Relaxed structures: LaNiSi

Films of LaNiSi with (100) faces were cut to different thicknesses. Each has the bulk's composition, and bare surfaces. Indices refer to the conventional cell of the ordered crystal (I41md). The in-plane lattice was held at the bulk's, and all atoms relaxed.

The (100) surface of LaNiSi (I41md), 4.2 Å film, relaxed in PBE:
12
Lattice="14.012 0 0 0 4.1921 0 0 0 15.096" pbc="T T F"
La 11.756 0 6.055
La 2.264 2.096 6.25
Si 9.517 2.096 6.635
Ni 4.387 0 7.144
Ni 0.489 0 7.438
Si 13.624 2.096 7.543
Si 6.618 0 7.553
Ni 7.495 2.096 7.658
Ni 11.393 2.096 7.952
Si 2.511 0 8.461
La 9.27 0 8.846
La 4.75 2.096 9.041

The (100) surface of LaNiSi (I41md), 6.3 Å film, relaxed in PBE:
18
Lattice="14.012 0 0 0 4.1921 0 0 0 17.192" pbc="T T F"
Si 6.486 0 6.364
Ni 7.517 2.096 6.456
La 2.012 2.096 6.641
Ni 4.224 0 6.741
La 12.075 0 6.674
Si 9.791 2.096 6.699
Ni 0.546 0 8.596
Si 2.888 0 8.596
La 8.569 0 8.596
La 5.337 2.096 8.596
Ni 11.092 2.096 8.596
Si 13.465 2.096 8.596
Ni 4.224 0 10.451
La 12.075 0 10.518
Si 9.791 2.096 10.493
La 2.012 2.096 10.551
Ni 7.517 2.096 10.736
Si 6.486 0 10.828

The (100) surface of LaNiSi (I41md), 8.4 Å film, relaxed in PBE:
24
Lattice="14.012 0 0 0 4.1921 0 0 0 19.2881" pbc="T T F"
Si 6.517 0 6.478
La 11.928 0 6.477
Ni 7.406 2.096 6.571
Si 9.647 2.096 6.642
La 2.215 2.096 6.691
Ni 4.294 0 6.86
Ni 0.595 0 8.241
Si 13.456 2.096 8.18
Ni 11.073 2.096 8.449
La 8.626 0 8.721
Si 2.969 0 8.759
La 5.348 2.096 8.818
La 12.354 0 10.47
Si 9.975 2.096 10.529
La 1.62 2.096 10.567
Ni 4.067 0 10.839
Ni 7.601 2.096 11.047
Si 6.45 0 11.108
Ni 11.3 2.096 12.428
Si 2.641 0 12.647
La 9.221 0 12.597
Ni 0.4 0 12.717
La 4.922 2.096 12.811
Si 13.523 2.096 12.81

The (100) surface of LaNiSi (I41md), 10.5 Å film, relaxed in PBE:
30
Lattice="14.012 0 0 0 4.1921 0 0 0 21.3841" pbc="T T F"
Si 6.557 0 6.44
Ni 7.502 2.096 6.483
La 11.999 0 6.623
La 2.015 2.096 6.678
Si 9.744 2.096 6.683
Ni 4.264 0 6.755
Ni 0.548 0 8.303
Si 13.43 2.096 8.467
Si 2.897 0 8.65
La 5.317 2.096 8.561
Ni 11.072 2.096 8.581
La 8.713 0 8.718
Ni 3.988 0 10.692
Si 6.337 0 10.692
La 12.409 0 10.692
La 1.77 2.096 10.692
Ni 7.54 2.096 10.692
Si 10.019 2.096 10.692
Si 2.897 0 12.734
La 8.713 0 12.667
La 5.317 2.096 12.823
Ni 11.072 2.096 12.804
Si 13.43 2.096 12.917
Ni 0.548 0 13.081
Ni 4.264 0 14.63
La 2.015 2.096 14.706
Si 9.744 2.096 14.701
La 11.999 0 14.761
Si 6.557 0 14.944
Ni 7.502 2.096 14.901
